TaVSi3C5 (Cm)

TaVSi3C5 was modelled from Ti2Si3C5 (Cm; itself made from SiC by substitution) by replacing 50% of the Ti by Ta in an ordered pattern, then replacing Ti by V.

How was it computed?
r2SCAN: meta-GGA DFT (VASP), gave the structure
PBEsol: plane-wave DFT (VASP), relaxed for itself
SevenNet-l3i5: machine-learned potential, relaxed for itself

Computing times, on virtual CPUs of a shared AMD EPYC server
Method | k-points | One run
r2SCAN (VASP) | 10×10×10 | 6.9 min on 16 CPUs
PBEsol (VASP) | 10×10×10 | 4.3 min on 16 CPUs
SevenNet-l3i5 | n/a | under 1 s on 1 CPU
One run is the wall time to compute the 10-atom cell from scratch, at fixed geometry with those k-points, plus any analysis of its bands, orbitals and charges, which differs between methods.

r2SCAN tends to overstate a metal's moments. The formation energy's elemental references include diamond-cubic C. The spins were started parallel, and another order may lie lower.

Where are the atoms?
The crystal is monoclinic, Cm (No. 8), with a = 10.444 Å, b = 3.155 Å, c = 7.932 Å, β = 119.8°. Its sites are C 2a (0.0037, 0, 0.991), 2a (0.5815, 0, 0.410), 2a (0.2052, 0, 0.802), 2a (0.7927, 0, 0.179), 2a (0.4108, 0, 0.620); Si 2a (0.4045, 0, 0.858), 2a (0.6045, 0, 0.662), 2a (0.1999, 0, 0.041); Ta 2a (0.7915, 0, 0.438); V 2a (0.0058, 0, 0.250).

What does the calculation predict?
Property | r2SCAN | PBEsol | SevenNet-l3i5
Formation energy (eV/atom) | −0.062 | 0.054 | −0.030
Spin moment per atom (μB) | 0.07 | 0.03 | n/a
Volume per atom (Å³) | 11.34 | 11.24 | 11.37
Bulk modulus (GPa) | n/a | n/a | 188

It has no band gap in r2SCAN, and the states at the Fermi level are mainly V d.

What is known of its stability?
At 0 K, SevenNet-l3i5 finds no imaginary vibration in a supercell of 80 atoms.